Relaxed structures: SrCa2Te3

Films of SrCa2Te3 with (001) faces were cut to different thicknesses. Each has the bulk's composition, and bare surfaces. Indices refer to the conventional cell of the ordered crystal (Immm). On the cubic axes of the simpler crystal in which Ca and Sr aren't told apart, (001) is of the type {110}. The in-plane lattice was held at the bulk's, and all atoms relaxed.

SrCa2Te3 (Immm), relaxed in PBEsol (GPAW):
{"group": "Immm", "cell": {"a": 4.524, "b": 6.421, "c": 13.58}, "sites": [["Ca", "4i", 0, 0, 0.3345], ["Sr", "2a", 0, 0, 0], ["Te", "2d", 0, 0.5, 0], ["Te", "4j", 0, 0.5, 0.3261]]}

SrCa2Te3 (Immm), relaxed in LDA (our DFT code):
{"group": "Immm", "cell": {"a": 4.462, "b": 6.334, "c": 13.395}, "sites": [["Ca", "4i", 0, 0, 0.3346], ["Sr", "2a", 0, 0, 0], ["Te", "2d", 0, 0.5, 0], ["Te", "4j", 0, 0.5, 0.326]]}

SrCa2Te3 (Immm), relaxed in vdW-DF3-opt2 (Quantum ESPRESSO):
{"group": "Immm", "cell": {"a": 4.533, "b": 6.435, "c": 13.612}, "sites": [["Ca", "4i", 0, 0, 0.3344], ["Sr", "2a", 0, 0, 0], ["Te", "2d", 0, 0.5, 0], ["Te", "4j", 0, 0.5, 0.3262]]}

SrCa2Te3 (Immm), relaxed in r2SCAN+D3(BJ) (our DFT code):
{"group": "Immm", "cell": {"a": 4.552, "b": 6.463, "c": 13.671}, "sites": [["Ca", "4i", 0, 0, 0.3343], ["Sr", "2a", 0, 0, 0], ["Te", "2d", 0, 0.5, 0], ["Te", "4j", 0, 0.5, 0.3263]]}

The (001) surface of SrCa2Te3 (Immm), 6.8 Å film, relaxed in HSE06 (our DFT code):
6
Lattice="6.503 0 0 0 4.5811 0 0 0 17.7171" pbc="T T F"
Te 3.251 0 6.447
Ca 0 0 6.759
Te 0 2.291 8.859
Sr 3.251 2.291 8.859
Ca 0 0 10.958
Te 3.251 0 11.27

The (001) surface of SrCa2Te3 (Immm), 6.8 Å film, relaxed in PBEsol (GPAW):
6
Lattice="6.4212 0 0 0 4.5239 0 0 0 17.7171" pbc="T T F"
Te 3.211 0 6.466
Ca 0 0 6.77
Te 0 2.262 8.859
Sr 3.211 2.262 8.859
Ca 0 0 10.948
Te 3.211 0 11.251

The (001) surface of SrCa2Te3 (Immm), 6.8 Å film, relaxed in r2SCAN (our DFT code):
6
Lattice="6.5088 0 0 0 4.5841 0 0 0 17.7171" pbc="T T F"
Te 3.254 0 6.445
Ca 0 0 6.756
Te 0 2.292 8.859
Sr 3.254 2.292 8.859
Ca 0 0 10.961
Te 3.254 0 11.272

The (001) surface of SrCa2Te3 (Immm), 6.8 Å film, relaxed in LDA (our DFT code):
6
Lattice="6.3348 0 0 0 4.4622 0 0 0 17.7171" pbc="T T F"
Te 3.167 0 6.5
Ca 0 0 6.794
Te 0 2.231 8.859
Sr 3.167 2.231 8.859
Ca 0 0 10.924
Te 3.167 0 11.217

The (001) surface of SrCa2Te3 (Immm), 6.8 Å film, relaxed in vdW-DF3-opt2 (Quantum ESPRESSO):
6
Lattice="6.4355 0 0 0 4.5334 0 0 0 17.7171" pbc="T T F"
Te 3.218 0 6.458
Ca 0 0 6.757
Te 0 2.267 8.859
Sr 3.218 2.267 8.859
Ca 0 0 10.96
Te 3.218 0 11.259

The (001) surface of SrCa2Te3 (Immm), 6.8 Å film, relaxed in r2SCAN+D3(BJ) (our DFT code):
6
Lattice="6.4633 0 0 0 4.5524 0 0 0 17.7171" pbc="T T F"
Te 3.232 0 6.44
Ca 0 0 6.75
Te 0 2.276 8.859
Sr 3.232 2.276 8.859
Ca 0 0 10.967
Te 3.232 0 11.277

The (001) surface of SrCa2Te3 (Immm), 13.6 Å film, relaxed in HSE06 (our DFT code):
12
Lattice="6.503 0 0 0 4.5811 0 0 0 24.5018" pbc="T T F"
Te 3.251 0 6.358
Ca 0 0 6.791
Sr 3.251 2.291 8.658
Te 0 2.291 8.851
Ca 0 0 11.194
Te 3.251 0 11.156
Te 0 2.291 13.346
Ca 3.251 2.291 13.308
Te 3.251 0 15.651
Sr 0 0 15.844
Ca 3.251 2.291 17.711
Te 0 2.291 18.144

The (001) surface of SrCa2Te3 (Immm), 13.6 Å film, relaxed in PBEsol (GPAW):
12
Lattice="6.4212 0 0 0 4.5239 0 0 0 24.5018" pbc="T T F"
Te 3.211 0 6.421
Ca 0 0 6.84
Sr 3.211 2.262 8.713
Te 0 2.262 8.896
Ca 0 0 11.196
Te 3.211 0 11.172
Te 0 2.262 13.33
Ca 3.211 2.262 13.306
Te 3.211 0 15.606
Sr 0 0 15.789
Ca 3.211 2.262 17.662
Te 0 2.262 18.081

The (001) surface of SrCa2Te3 (Immm), 13.6 Å film, relaxed in r2SCAN (our DFT code):
12
Lattice="6.5088 0 0 0 4.5841 0 0 0 24.5018" pbc="T T F"
Te 3.254 0 6.358
Ca 0 0 6.783
Sr 3.254 2.292 8.663
Te 0 2.292 8.846
Ca 0 0 11.187
Te 3.254 0 11.162
Te 0 2.292 13.34
Ca 3.254 2.292 13.314
Te 3.254 0 15.656
Sr 0 0 15.838
Ca 3.254 2.292 17.719
Te 0 2.292 18.144

The (001) surface of SrCa2Te3 (Immm), 13.6 Å film, relaxed in LDA (our DFT code):
12
Lattice="6.3348 0 0 0 4.4622 0 0 0 24.5018" pbc="T T F"
Te 3.167 0 6.512
Ca 0 0 6.909
Sr 3.167 2.231 8.779
Te 0 2.231 8.944
Ca 0 0 11.201
Te 3.167 0 11.195
Te 0 2.231 13.306
Ca 3.167 2.231 13.301
Te 3.167 0 15.558
Sr 0 0 15.723
Ca 3.167 2.231 17.592
Te 0 2.231 17.989

The (001) surface of SrCa2Te3 (Immm), 13.6 Å film, relaxed in vdW-DF3-opt2 (Quantum ESPRESSO):
12
Lattice="6.4355 0 0 0 4.5334 0 0 0 24.5018" pbc="T T F"
Te 3.218 0 6.404
Ca 0 0 6.817
Sr 3.218 2.267 8.705
Te 0 2.267 8.884
Ca 0 0 11.191
Te 3.218 0 11.171
Te 0 2.267 13.331
Ca 3.218 2.267 13.31
Te 3.218 0 15.618
Sr 0 0 15.797
Ca 3.218 2.267 17.685
Te 0 2.267 18.097

The (001) surface of SrCa2Te3 (Immm), 13.6 Å film, relaxed in r2SCAN+D3(BJ) (our DFT code):
12
Lattice="6.4633 0 0 0 4.5524 0 0 0 24.5018" pbc="T T F"
Te 3.232 0 6.373
Ca 0 0 6.798
Sr 3.232 2.276 8.685
Te 0 2.276 8.869
Ca 0 0 11.19
Te 3.232 0 11.165
Te 0 2.276 13.337
Ca 3.232 2.276 13.312
Te 3.232 0 15.632
Sr 0 0 15.816
Ca 3.232 2.276 17.704
Te 0 2.276 18.129

The (001) surface of SrCa2Te3 (Immm), 20.4 Å film, relaxed in HSE06 (our DFT code):
18
Lattice="6.503 0 0 0 4.5811 0 0 0 31.2864" pbc="T T F"
Te 3.251 0 6.321
Ca 0 0 6.73
Sr 3.251 2.291 8.632
Te 0 2.291 8.79
Ca 0 0 11.105
Te 3.251 0 11.129
Te 0 2.291 13.264
Ca 3.251 2.291 13.335
Sr 0 0 15.643
Te 3.251 0 15.643
Te 0 2.291 18.023
Ca 3.251 2.291 17.952
Ca 0 0 20.182
Te 3.251 0 20.158
Te 0 2.291 22.496
Sr 3.251 2.291 22.654
Ca 0 0 24.556
Te 3.251 0 24.966

The (001) surface of SrCa2Te3 (Immm), 20.4 Å film, relaxed in PBEsol (GPAW):
18
Lattice="6.4212 0 0 0 4.5239 0 0 0 31.2864" pbc="T T F"
Te 3.211 0 6.422
Ca 0 0 6.818
Sr 3.211 2.262 8.726
Te 0 2.262 8.874
Ca 0 0 11.149
Te 3.211 0 11.184
Te 0 2.262 13.288
Ca 3.211 2.262 13.368
Sr 0 0 15.643
Te 3.211 0 15.643
Ca 3.211 2.262 17.918
Te 0 2.262 17.999
Ca 0 0 20.138
Te 3.211 0 20.102
Te 0 2.262 22.412
Sr 3.211 2.262 22.561
Ca 0 0 24.468
Te 3.211 0 24.864

The (001) surface of SrCa2Te3 (Immm), 20.4 Å film, relaxed in r2SCAN (our DFT code):
18
Lattice="6.5088 0 0 0 4.5841 0 0 0 31.2864" pbc="T T F"
Te 3.254 0 6.316
Ca 0 0 6.721
Sr 3.254 2.292 8.632
Te 0 2.292 8.784
Ca 0 0 11.098
Te 3.254 0 11.129
Te 0 2.292 13.259
Ca 3.254 2.292 13.334
Sr 0 0 15.643
Te 3.254 0 15.643
Te 0 2.292 18.028
Ca 3.254 2.292 17.952
Ca 0 0 20.188
Te 3.254 0 20.158
Te 0 2.292 22.503
Sr 3.254 2.292 22.654
Ca 0 0 24.566
Te 3.254 0 24.97

The (001) surface of SrCa2Te3 (Immm), 20.4 Å film, relaxed in LDA (our DFT code):
18
Lattice="6.3348 0 0 0 4.4622 0 0 0 31.2864" pbc="T T F"
Te 3.167 0 6.564
Ca 0 0 6.94
Sr 3.167 2.231 8.84
Te 0 2.231 8.974
Ca 0 0 11.209
Te 3.167 0 11.256
Te 0 2.231 13.319
Ca 3.167 2.231 13.407
Sr 0 0 15.643
Te 3.167 0 15.643
Ca 3.167 2.231 17.88
Te 0 2.231 17.967
Te 3.167 0 20.031
Ca 0 0 20.077
Te 0 2.231 22.312
Sr 3.167 2.231 22.447
Ca 0 0 24.347
Te 3.167 0 24.723

The (001) surface of SrCa2Te3 (Immm), 20.4 Å film, relaxed in vdW-DF3-opt2 (Quantum ESPRESSO):
18
Lattice="6.4355 0 0 0 4.5334 0 0 0 31.2864" pbc="T T F"
Te 3.218 0 6.396
Ca 0 0 6.788
Sr 3.218 2.267 8.708
Te 0 2.267 8.855
Ca 0 0 11.137
Te 3.218 0 11.173
Te 0 2.267 13.281
Ca 3.218 2.267 13.362
Sr 0 0 15.643
Te 3.218 0 15.643
Ca 3.218 2.267 17.925
Te 0 2.267 18.005
Ca 0 0 20.15
Te 3.218 0 20.113
Te 0 2.267 22.432
Sr 3.218 2.267 22.579
Ca 0 0 24.499
Te 3.218 0 24.89

The (001) surface of SrCa2Te3 (Immm), 20.4 Å film, relaxed in r2SCAN+D3(BJ) (our DFT code):
18
Lattice="6.4633 0 0 0 4.5524 0 0 0 31.2864" pbc="T T F"
Te 3.232 0 6.356
Ca 0 0 6.758
Sr 3.232 2.276 8.678
Te 0 2.276 8.829
Ca 0 0 11.124
Te 3.232 0 11.157
Te 0 2.276 13.275
Ca 3.232 2.276 13.353
Sr 0 0 15.643
Te 3.232 0 15.643
Ca 3.232 2.276 17.934
Te 0 2.276 18.011
Te 3.232 0 20.13
Ca 0 0 20.163
Te 0 2.276 22.457
Sr 3.232 2.276 22.608
Ca 0 0 24.528
Te 3.232 0 24.931
